NaIn2LaP2 (P-3m1)

NaIn2LaP2 was derived from NaLi2LaP2 (P-3m1) by replacing Li by In.

The geometry is from r2SCAN (VASP, 520 eV cutoff) under symmetry constraints. Single-point runs followed with the hybrid HSE06 (VASP). Values from PBEsol (GPAW) and the machine-learned potential PET-OMAD-S follow a separate relaxation.

Computing times, on virtual CPUs of a shared AMD EPYC server
Method | k-points | One run
r2SCAN (VASP) | 11×11×6 | not given
r2SCAN (GPAW) | 11×11×6 | 6.2 min on 8 CPUs
PBEsol (GPAW) | 11×11×6 | 3.5 min on 4 CPUs
HSE06 (VASP) | 10×10×6 | not given
PET-OMAD-S | n/a | under 1 s on 1 CPU
One run is the wall time to compute the 6-atom cell from scratch, at fixed geometry with those k-points, plus any analysis of its bands, orbitals and charges, which differs between methods. HSE06 (VASP) takes its exact exchange from every second k-point along each axis.

A machine-learned potential finds that this structure, once disturbed, distorts and gains at least 156 meV per atom. The formation energy's elemental references include orthorhombic P. HSE06 tends to make a metal's bands too wide and its moments too large, so a GGA is often nearer to measurement. The density of states is a broadened average over interpolated bands, and can be 20% or more from the value at the Fermi level itself.

The crystal is trigonal (P-3m1). Its primitive cell in fractional coordinates:
a, b, c = 4.877, 4.877, 6.736 Å; α, β, γ = 90°, 90°, 120°
In 0.3333 0.6667 0.1971
In 0.6667 0.3333 0.8029
Na 0 0 0
P 0.3333 0.6667 0.7748
P 0.6667 0.3333 0.2252
La 0 0 0.5

Formation energy (eV/atom): r2SCAN gives −0.416, PBEsol gives −0.350, PET-OMAD-S gives −0.362
Volume per atom (Å³): r2SCAN gives 23.12, PBEsol gives 22.15, PET-OMAD-S gives 22.15
Density of states at E_F (states/eV per atom): r2SCAN gives 0.61, HSE06 gives 0.52, PBEsol gives 0.66

It has no band gap in r2SCAN. It has none in HSE06 either. VdW-DF2 in the program VASP disagrees on the volume per atom, giving 26.43 Å³.

At 0 K, PET-OMAD-S finds almost no stiffness against one strain.